Relaxed structures: PtNiGe2

Films of PtNiGe2 with (010) faces were cut to different thicknesses. Each has the bulk's composition, and bare surfaces. Indices refer to the conventional cell of the ordered crystal (Pmc21). The in-plane lattice was held at the bulk's, and all atoms relaxed.

The (010) surface of PtNiGe2 (Pmc21), 6.1 Å film, relaxed in PBE (VASP):
8
Lattice="5.6105 0 0 0 3.5978 0 0 0 18.2441" pbc="T T F"
Pt 5.451 1.799 6.811
Ge 3.835 0 7.131
Ge 1.834 1.799 8.209
Ni 0.101 0 8.835
Ni 2.906 0 9.409
Ge 4.639 1.799 10.035
Ge 1.03 0 11.113
Pt 2.645 1.799 11.434

The (010) surface of PtNiGe2 (Pmc21), 12.1 Å film, relaxed in PBE (VASP):
16
Lattice="5.6105 0 0 0 3.5978 0 0 0 24.3047" pbc="T T F"
Pt 5.422 1.799 6.813
Ge 3.782 0 7.069
Ge 1.815 1.799 8.186
Ni 0.048 0 8.825
Ni 2.877 0 9.423
Ge 4.556 1.799 9.963
Ge 1.086 0 11.018
Pt 2.855 1.799 11.774
Pt 0.05 1.799 12.531
Ge 3.892 0 13.287
Ge 1.751 1.799 14.342
Ni 0.072 0 14.882
Ni 2.854 0 15.48
Ge 4.62 1.799 16.118
Ge 0.977 0 17.235
Pt 2.617 1.799 17.492

The (010) surface of PtNiGe2 (Pmc21), 18.2 Å film, relaxed in PBE (VASP):
24
Lattice="5.6105 0 0 0 3.5978 0 0 0 30.3654" pbc="T T F"
Pt 5.4 1.799 6.81
Ge 3.758 0 7.073
Ge 1.795 1.799 8.181
Ni 0.036 0 8.819
Ni 2.855 0 9.425
Ge 4.54 1.799 9.942
Ge 1.06 0 11.019
Pt 2.844 1.799 11.752
Pt 0.044 1.799 12.545
Ge 3.882 0 13.259
Ge 1.774 1.799 14.311
Ni 0.064 0 14.868
Ni 2.869 0 15.497
Ge 4.58 1.799 16.054
Ge 1.077 0 17.106
Pt 2.849 1.799 17.82
Pt 0.039 1.799 18.613
Ge 3.865 0 19.347
Ge 1.734 1.799 20.424
Ni 0.049 0 20.94
Ni 2.841 0 21.546
Ge 4.601 1.799 22.184
Ge 0.953 0 23.293
Pt 2.594 1.799 23.556
